Relaxed structures: HfZrN

Films of HfZrN with (11-20) faces were cut to different thicknesses. Each has the bulk's composition, and bare surfaces. The in-plane lattice was held at the bulk's, and all atoms relaxed.

The (11-20) surface of HfZrN (P3m1), 4.8 Å film, relaxed in r2SCAN:
9
Lattice="5.2168 0 0 0 5.6374 0 0 0 16.2311" pbc="T T F"
Zr 2.361 4.847 6.513
Hf 0.152 2.667 6.556
N 1.226 0.934 6.673
Zr 2.677 1.938 8.116
N 1.237 3.763 8.116
Hf 5.089 5.591 8.116
N 1.226 0.934 9.558
Hf 0.152 2.667 9.675
Zr 2.361 4.847 9.718

The (11-20) surface of HfZrN (P3m1), 4.8 Å film, relaxed in PBEsol:
9
Lattice="5.1713 0 0 0 5.5978 0 0 0 16.2311" pbc="T T F"
Zr 2.344 4.798 6.54
Hf 0.141 2.662 6.577
N 1.222 0.93 6.658
Zr 2.625 1.916 8.116
N 1.232 3.736 8.116
Hf 5.065 5.558 8.116
N 1.222 0.93 9.573
Hf 0.141 2.662 9.654
Zr 2.344 4.798 9.691

The (11-20) surface of HfZrN (P3m1), 8.1 Å film, relaxed in r2SCAN:
15
Lattice="5.2168 0 0 0 5.6374 0 0 0 19.4621" pbc="T T F"
Zr 2.389 4.849 6.493
Hf 0.095 2.665 6.56
N 1.227 0.94 6.694
N 1.231 3.762 8.039
Zr 2.631 1.914 8.101
Hf 5.134 5.611 8.128
N 1.232 0.933 9.731
Hf 0.062 2.801 9.731
Zr 2.497 4.702 9.731
Hf 5.134 5.611 11.334
Zr 2.631 1.914 11.362
N 1.231 3.762 11.423
N 1.227 0.94 12.768
Hf 0.095 2.665 12.902
Zr 2.389 4.849 12.969

The (11-20) surface of HfZrN (P3m1), 8.1 Å film, relaxed in PBEsol:
15
Lattice="5.1713 0 0 0 5.5978 0 0 0 19.4621" pbc="T T F"
Zr 2.368 4.799 6.526
Hf 0.091 2.659 6.587
N 1.219 0.932 6.696
Zr 2.593 1.899 8.112
N 1.227 3.737 8.065
Hf 5.097 5.574 8.137
N 1.231 0.929 9.731
Hf 0.06 2.784 9.731
Zr 2.47 4.67 9.731
Hf 5.097 5.574 11.325
Zr 2.593 1.899 11.35
N 1.227 3.737 11.397
N 1.219 0.932 12.766
Hf 0.091 2.659 12.875
Zr 2.368 4.799 12.936

The (11-20) surface of HfZrN (P3m1), 11.3 Å film, relaxed in r2SCAN:
21
Lattice="5.2168 0 0 0 5.6374 0 0 0 22.6932" pbc="T T F"
Zr 2.366 4.853 6.47
Hf 0.082 2.662 6.554
N 1.204 0.934 6.682
N 1.22 3.767 8.035
Zr 2.617 1.927 8.085
Hf 5.134 5.615 8.139
N 1.244 0.936 9.72
Hf 0.043 2.805 9.743
Zr 2.522 4.695 9.716
Hf 5.209 0 11.347
Zr 2.605 1.864 11.347
N 1.252 3.757 11.347
N 1.244 0.936 12.973
Hf 0.043 2.805 12.95
Zr 2.522 4.695 12.977
Zr 2.617 1.927 14.608
Hf 5.134 5.615 14.554
N 1.22 3.767 14.659
N 1.204 0.934 16.011
Hf 0.082 2.662 16.139
Zr 2.366 4.853 16.223

The (11-20) surface of HfZrN (P3m1), 11.3 Å film, relaxed in PBEsol:
21
Lattice="5.1713 0 0 0 5.5978 0 0 0 22.6932" pbc="T T F"
Zr 2.343 4.802 6.517
Hf 0.077 2.656 6.593
N 1.197 0.927 6.688
Zr 2.577 1.91 8.106
N 1.215 3.741 8.072
Hf 5.098 5.579 8.157
N 1.243 0.931 9.731
Hf 0.047 2.787 9.745
Zr 2.492 4.663 9.717
Zr 2.568 1.854 11.347
N 1.249 3.732 11.347
Hf 0 5.597 11.347
Hf 0.047 2.787 12.948
N 1.243 0.931 12.962
Zr 2.492 4.663 12.976
Hf 5.098 5.579 14.536
Zr 2.577 1.91 14.587
N 1.215 3.741 14.621
N 1.197 0.927 16.005
Hf 0.077 2.656 16.101
Zr 2.343 4.802 16.176

The (11-20) surface of HfZrN (P3m1), 14.5 Å film, relaxed in r2SCAN:
27
Lattice="5.2168 0 0 0 5.6374 0 0 0 25.9243" pbc="T T F"
Hf 0.069 2.667 6.545
Zr 2.352 4.856 6.456
N 1.19 0.936 6.669
N 1.207 3.771 8.024
Zr 2.607 1.932 8.069
Hf 5.124 5.624 8.131
N 1.233 0.936 9.706
Hf 0.034 2.809 9.735
Zr 2.512 4.696 9.698
Zr 2.589 1.866 11.325
N 1.255 3.754 11.346
Hf 0.006 5.632 11.35
N 1.265 0.934 12.962
Hf 0.033 2.805 12.962
Zr 2.569 4.683 12.962
Zr 2.589 1.866 14.599
N 1.255 3.754 14.578
Hf 0.006 5.632 14.574
N 1.233 0.936 16.218
Hf 0.034 2.809 16.189
Zr 2.512 4.696 16.227
Hf 5.124 5.624 17.793
Zr 2.607 1.932 17.855
N 1.207 3.771 17.901
N 1.19 0.936 19.255
Hf 0.069 2.667 19.379
Zr 2.352 4.856 19.468

The (11-20) surface of HfZrN (P3m1), 14.5 Å film, relaxed in PBEsol:
27
Lattice="5.1713 0 0 0 5.5978 0 0 0 25.9243" pbc="T T F"
Zr 2.325 4.804 6.514
Hf 0.06 2.66 6.596
N 1.179 0.928 6.689
Zr 2.563 1.915 8.102
N 1.199 3.746 8.075
Hf 5.086 5.587 8.165
N 1.233 0.932 9.729
Zr 2.483 4.665 9.712
Hf 0.039 2.789 9.751
Zr 2.56 1.855 11.341
N 1.254 3.728 11.355
Hf 0.014 5.591 11.366
N 1.265 0.928 12.962
Hf 0.039 2.789 12.962
Zr 2.544 4.649 12.962
Zr 2.56 1.855 14.583
N 1.254 3.728 14.57
Hf 0.014 5.591 14.558
N 1.233 0.932 16.196
Hf 0.039 2.789 16.174
Zr 2.483 4.665 16.212
Zr 2.563 1.915 17.822
N 1.199 3.746 17.85
Hf 5.086 5.587 17.76
N 1.179 0.928 19.235
Hf 0.06 2.66 19.328
Zr 2.325 4.804 19.41
